Relaxed structures: Si5Ge2Sn3

The amount of P in Si5Ge2Sn3 was varied, by putting it in place of one Si atom (site 3 of 5) in cells of 30 and 10 atoms. In each cell the atoms and the lattice relaxed.

Si5Ge2Sn3 (R3m), relaxed in PBEsol (VASP):
{"group": "R3m", "cell": {"a": 4.11, "c": 50.495}, "sites": [["Ge", "3a", 0, 0, 0.6485], ["Ge", "3a", 0, 0, 0.8964], ["Si", "3a", 0, 0, 0.0527], ["Si", "3a", 0, 0, 0.0989], ["Si", "3a", 0, 0, 0.3008], ["Si", "3a", 0, 0, 0.5023], ["Si", "3a", 0, 0, 0.8491], ["Sn", "3a", 0, 0, 0.2495], ["Sn", "3a", 0, 0, 0.4508], ["Sn", "3a", 0, 0, 0.7009]]}

Si5Ge2Sn3 (R3m), relaxed in revPBE (SIESTA):
{"group": "R3m", "cell": {"a": 4.204, "c": 51.657}, "sites": [["Ge", "3a", 0, 0, 0.1038], ["Ge", "3a", 0, 0, 0.3513], ["Si", "3a", 0, 0, 0.1513], ["Si", "3a", 0, 0, 0.4979], ["Si", "3a", 0, 0, 0.6992], ["Si", "3a", 0, 0, 0.9011], ["Si", "3a", 0, 0, 0.9469], ["Sn", "3a", 0, 0, 0.2986], ["Sn", "3a", 0, 0, 0.5493], ["Sn", "3a", 0, 0, 0.7505]]}

P substituting for Si (site 3 of 5) in Si5Ge2Sn3 (R3m), 6.67% P, relaxed in PBEsol (VASP):
30
Lattice="-0.0011 -7.136 0.0002 -6.1783 3.567 -0.0005 2.0584 -1.1884 -16.7223" pbc="T T T"
Ge -4.121 -2.373 -15.797
Ge -0.007 -2.38 -15.796
Ge -2.055 1.186 -15.803
Si -2.072 -3.575 -15.084
Si -4.119 0.013 -15.084
Si 0.01 -0.006 -15.083
Sn -2.061 -3.568 -12.49
Sn -4.12 0 -12.49
Sn -0.002 0.001 -12.49
Ge -0.002 -4.757 -11.528
Ge -2.061 -1.189 -11.529
Ge -4.12 2.379 -11.481
Si -0.001 -4.757 -9.155
Si -2.06 -1.19 -9.155
P -4.119 2.378 -9.107
Si -4.12 -2.36 -8.503
Si -0.017 -2.388 -8.502
Si -2.041 1.179 -8.502
Sn -4.122 -2.39 -5.909
Sn 0.008 -2.371 -5.909
Sn -2.067 1.193 -5.908
Si -2.054 -3.565 -4.988
Si -4.119 -0.007 -4.988
Si -0.006 0.003 -4.979
Si -2.058 -3.566 -2.652
Si -4.12 -0.004 -2.652
Si -0.003 0.002 -2.64
Sn -0.001 -4.753 -1.722
Sn -2.064 -1.191 -1.723
Sn -4.115 2.376 -1.733

P substituting for Si (site 3 of 5) in Si5Ge2Sn3 (R3m), 6.67% P, relaxed in revPBE (SIESTA):
30
Lattice="0.0003 -7.3115 -0.0003 -6.3324 3.656 0.0005 2.1118 -1.2193 -17.1304" pbc="T T T"
Ge -4.22 -2.433 -16.194
Ge -0.003 -2.44 -16.195
Ge -2.106 1.216 -16.198
Si -2.119 -3.662 -15.449
Si -4.22 0.01 -15.448
Si 0.01 -0.006 -15.448
Sn -2.104 -3.653 -12.797
Sn -4.221 -0.007 -12.797
Sn -0.005 0.003 -12.797
Ge 0.001 -4.874 -11.794
Ge -2.11 -1.219 -11.794
Ge -4.221 2.437 -11.771
Si 0.001 -4.874 -9.357
Si -2.11 -1.219 -9.357
P -4.221 2.437 -9.326
Si -0.025 -2.451 -8.693
Si -4.222 -2.408 -8.693
Si -2.084 1.203 -8.693
Sn -4.222 -2.447 -6.039
Sn 0.008 -2.432 -6.039
Sn -2.117 1.222 -6.039
Si -2.106 -3.654 -5.104
Si -4.221 -0.005 -5.104
Si -0.004 0.002 -5.099
Si -2.108 -3.655 -2.732
Si -4.221 -0.002 -2.731
Si -0.002 0.001 -2.725
Sn 0 -4.872 -1.793
Sn -2.113 -1.22 -1.792
Sn -4.219 2.436 -1.798

P substituting for Si (site 3 of 5) in Si5Ge2Sn3 (R3m), 20% P, relaxed in PBEsol (VASP):
10
Lattice="-4.1589 0 0 2.0795 -3.6017 0 2.0795 1.2006 16.3729" pbc="T T T"
Ge -2.079 -1.201 0.94
Si 0 -2.401 1.645
Sn 0 -2.401 4.24
Ge 0 0 5.165
P 0 0 7.498
Si -2.079 -1.201 7.922
Sn 2.079 -1.201 10.518
Si 0 -2.401 11.42
Si 0 -2.401 13.761
Sn 0 0 14.661

P substituting for Si (site 3 of 5) in Si5Ge2Sn3 (R3m), 20% P, relaxed in revPBE (SIESTA):
10
Lattice="-4.2562 0 0 2.1281 -3.686 0 2.1281 1.2287 16.8183" pbc="T T T"
Ge -2.128 -1.229 0.951
Si 0 -2.457 1.688
Sn 0 -2.457 4.342
Ge 0 0 5.309
P 0 0 7.708
Si -2.128 -1.229 8.162
Sn 2.128 -1.229 10.823
Si 0 -2.457 11.745
Si 0 -2.457 14.122
Sn 0 0 15.038
